Relaxed structures: Cr2Se3

In Cr2Se3, every Cr atom was replaced by Al, Ti, V or Fe. Each began in the structure of Cr2Se3, and the atoms and the lattice relaxed within its symmetry.

Cr2Se3 (R-3c), spin-polarized, relaxed in HSE06:
{"group": "R-3c", "cell": {"a": 6.372, "c": 17.065}, "sites": [["Cr", "12c", 0, 0, 0.1541], ["Se", "18e", 0, 0.3062, 0.25]]}

Al2Se3 (R-3c), relaxed in r2SCAN:
{"group": "R-3c", "cell": {"a": 6.406, "c": 17.343}, "sites": [["Al", "12c", 0, 0, 0.1513], ["Se", "18e", 0, 0.3058, 0.75]]}

Al2Se3 (R-3c), relaxed in HSE06:
{"group": "R-3c", "cell": {"a": 6.391, "c": 17.288}, "sites": [["Al", "12c", 0, 0, 0.1513], ["Se", "18e", 0, 0.3051, 0.25]]}

Ti2Se3 (R-3c), relaxed in HSE06:
{"group": "R-3c", "cell": {"a": 6.441, "c": 17.435}, "sites": [["Se", "18e", 0, 0.331, 0.25], ["Ti", "12c", 0, 0, 0.1735]]}

V2Se3 (R-3c), not the ground state, unstable to distortion according to a learned potential, relaxed in HSE06 (doubtful):
{"group": "R-3c", "cell": {"a": 6.212, "c": 16.504}, "sites": [["Se", "18e", 0, 0.3418, 0.75], ["V", "12c", 0, 0, 0.1779]]}

Fe2Se3 (R-3c), relaxed in HSE06:
{"group": "R-3c", "cell": {"a": 6.171, "c": 14.634}, "sites": [["Fe", "12c", 0, 0, 0.1623], ["Se", "18e", 0, 0.3194, 0.75]]}

Al2Se3 (R-3c), held on the lattice of Cr2Se3, relaxed in r2SCAN:
{"group": "R-3c", "cell": {"a": 6.369, "c": 17.116}, "sites": [["Al", "12c", 0, 0, 0.1512], ["Se", "18e", 0, 0.3064, 0.25]]}

Al2Se3 (R-3c), held on the lattice of Cr2Se3, relaxed in PBEsol:
{"group": "R-3c", "cell": {"a": 6.277, "c": 16.781}, "sites": [["Al", "12c", 0, 0, 0.1514], ["Se", "18e", 0, 0.307, 0.75]]}

Al2Se3 (R-3c), held on the lattice of Cr2Se3, relaxed in HSE06:
{"group": "R-3c", "cell": {"a": 6.371, "c": 17.069}, "sites": [["Al", "12c", 0, 0, 0.151], ["Se", "18e", 0, 0.3054, 0.75]]}
